Hexagonal WCu5 from first principles

WCu5 was built from WRu5 (P-62m) by replacing Ru by Cu.

The geometry is from r2SCAN (500 eV cutoff) under symmetry constraints. Values from the hybrid HSE06 follow a separate relaxation.

Computing times, on virtual CPUs of a shared AMD EPYC server
Method | k-points | One run
r2SCAN | 9×9×8 | 58 s on 1 CPU
r2SCAN+SOC | 9×9×8 | 2.1 min on 1 CPU
HSE06 | 7×7×7 | 58 s on 4 CPUs
One run is the wall time to compute the 6-atom cell from scratch, at fixed geometry with those k-points, plus any analysis of its bands, orbitals and charges, which differs between methods.

The plasma energy is the unscreened one, from the bands' slopes on the Fermi surface, which was sampled on a fine grid of its own, and not on the k-mesh. It is not the plasmon's energy, which is shifted by transitions between bands. Among metals that have been measured, Drude fits to optical data mostly come within 10% of such values for simple and noble metals. They are up to about 40% lower for transition metals and their compounds, and lower still for strongly correlated ones. The mean over directions is a root mean square. Spin-orbit coupling can matter with W: in tests on metals with 5d elements, it lowered the plasma energy by 5% typically and 17% at most. The resistivity is only the part that phonons cause in a perfect, ordered crystal, by the Boltzmann equation with harmonic phonons and no thermal expansion. In tests, half of 74 compounds measured 1.1 to 2 times r2SCAN's value, or 1.2 to 2.1 times PBEsol's, in part from their defects. A quarter measured more, carbides often several times as much, and a few about a third less than was computed. Spin-orbit coupling is left out, and can matter with W: in tests with Ta, W, Re, Ir and Pt, leaving it out put the resistivity 4 to 36% low. The mean over directions is the inverse of the mean conductivity, and is near a polycrystal's value. HSE06 tends to make a metal's bands too wide and its moments too large, so a GGA is often nearer to measurement.

Method | Formation energy (eV/atom) | Volume per atom (Å³) | Resistivity from phonons at 300 K (mean over directions), in μΩ cm | Drude plasma energy (mean over directions), in eV
r2SCAN | 0.282 | 12.24 | 25.8 | 3.10
HSE06 | 0.369 | 12.51 | n/a | n/a

It has no band gap in r2SCAN, and the states at the Fermi level are mainly W d and Cu d. It has none in HSE06 either.

At 0 K, r2SCAN finds no imaginary vibration in a supercell of 162 atoms. In r2SCAN it is unstable against its elements.

The crystal is hexagonal (P-62m). Its primitive cell in POSCAR format:
WCu5
1.0
4.4611 0 0
-2.2306 3.8634 0
0 0 4.2626
Cu W
5 1
Direct
0.6667 0.3333 0
0.3333 0.6667 0
0 0.6632 0.5
0.6632 0 0.5
0.3368 0.3368 0.5
0 0 0